Relaxed structures: Ga4AlAs5

One point defect at a time was put into Ga4AlAs5: As vacancy (next to 1 Al and 3 Ga); Ga-on-As antisite (next to 4 Ga). The perfect cell has 30 atoms. Its lattice was held, and the atoms relaxed.

A neutral As vacancy (next to 1 Al and 3 Ga) in Ga4AlAs5 (Imm2), 30-atom cell, relaxed in PBEsol (GPAW):
29
Lattice="4.0283 5.6818 0 8.0567 -5.6818 0 2.0142 2.8409 -10.0574" pbc="T T T"
Al 2.111 2.872 -10.039
As 4.091 4.316 -10.042
As 10.101 1.441 -8.204
As 6.05 1.425 -8.076
Ga 8.105 5.619 -8.112
Ga 8.07 0.01 -8.015
Ga 4.054 5.688 -8.003
As 6.091 7.096 -8.039
Ga 10.065 2.874 -6.13
Ga 2.019 2.844 -5.997
Ga 6.047 2.837 -6.045
As 4.041 4.28 -5.981
As 8.037 4.293 -6.031
As 8.065 -1.392 -5.943
As 10.043 1.366 -4.109
Ga 3.965 0.108 -4.019
As 6.055 1.396 -4.027
Ga 4.078 5.728 -3.971
As 1.952 1.603 -3.863
Ga 8.015 -0.164 -3.666
Ga 5.792 -3.005 -2.079
As 3.966 -1.38 -2.034
Ga 5.98 2.791 -2.018
As 3.999 4.286 -1.97
Ga 9.812 -2.506 -1.812
Al 8.246 -0.298 -0.453
As 6.217 1.272 -0.086
Al 4.093 0.034 -0.019
As 10.103 1.377 -0.014

A neutral Ga-on-As antisite (next to 4 Ga) in Ga4AlAs5 (Imm2), 30-atom cell, relaxed in PBEsol (GPAW):
30
Lattice="4.0283 5.6818 0 8.0567 -5.6818 0 2.0142 2.8409 -10.0574" pbc="T T T"
Al 10.068 -2.839 -10.025
As 8.062 4.268 -10.049
As 10.079 1.404 -8.054
Ga 4.036 5.614 -8.058
Ga 8.058 0.002 -8.046
As 6.052 1.449 -8.04
Ga 8.068 5.709 -8.039
As 6.029 7.104 -8.02
Ga 10.061 -2.803 -6.03
As 8.024 -1.415 -6.034
Ga 10.075 2.809 -6.035
Ga 6.069 2.893 -6.038
Ga 4.021 4.259 -6.035
As 8.088 4.271 -6.036
As 1.989 1.409 -4.053
Ga 4.035 0.023 -4.031
Ga 8.055 0 -4.022
As 6.046 1.448 -4.034
As 10.075 1.403 -4.017
Ga 4.022 5.606 -4.008
Ga 6.035 -2.839 -2.013
As 4.028 -1.404 -2.016
As 8.053 -1.427 -2.008
Ga 2.013 2.832 -2.045
Ga 6.048 2.85 -2.009
As 4.022 4.255 -1.962
Al 4.036 0.015 -0.003
Al 8.052 0.002 0.001
As 2.009 1.408 -0.043
As 10.066 1.409 0
